Computed properties of MgAl2SiO6 (P-6m2)

This crystal was built from CdIn2SiO6 (P-6m2; itself made from InGaO3 by substitution) by replacing Cd by Mg, then replacing In by Al.

Method
We optimised the atoms and lattice with plane-wave PBE in VASP, keeping the symmetry. We then ran the hybrid HSE06 (VASP) on the result. For comparison we relaxed it with the machine-learned potential MACE-MPA-0+D3(BJ).

Computing times, on virtual CPUs of a shared server
Method | k-points | One run
PBE (VASP) | 9×9×2 | not given
r2SCAN (GPAW) | 9×9×2 | 8.5 min on 2 CPUs
HSE06 (VASP) | 5×5×1 | not given
MACE-MPA-0+D3(BJ) | n/a | under 1 s on 1 CPU
One run is the wall time to compute the 10-atom cell from scratch, at fixed geometry with those k-points, plus any analysis of its bands, orbitals and charges, which differs between methods.

A machine-learned potential finds that this structure, once disturbed, distorts and gains at least 136 meV per atom.

Structure
The crystal is hexagonal (P-6m2). Its primitive cell in JSON:
{"lattice_angstrom": [[3.1212, 0.0, 0.0], [-1.5606, 2.703, 0.0], [0.0, 0.0, 11.6706]], "species": ["O", "O", "O", "O", "O", "O", "Si", "Mg", "Al", "Al"], "fractional": [[0.3333, 0.6667, 0.1976], [0.6667, 0.3333, 0.6446], [0.6667, 0.3333, 0.3554], [0.3333, 0.6667, 0.8024], [0.0, 0.0, 0.0], [0.0, 0.0, 0.5], [0.6667, 0.3333, 0.5], [0.3333, 0.6667, 0.0], [0.0, 0.0, 0.2458], [0.0, 0.0, 0.7542]]}

Properties
Property | Method and value
Band gap (eV) | PBE gives 1.41, HSE06 gives 2.88
Formation energy (eV/atom) | PBE gives −2.493, MACE-MPA-0+D3(BJ) gives −2.716
Volume per atom (Å³) | PBE gives 9.85, MACE-MPA-0+D3(BJ) gives 9.70
Harmonic-mean electron mass (m_e) | PBE gives 0.377

In PBE the gap is direct; the valence edge is mainly O p; the conduction edge is mainly O s and Si s.

Stability
At 0 K, PBE finds it unstable against strain.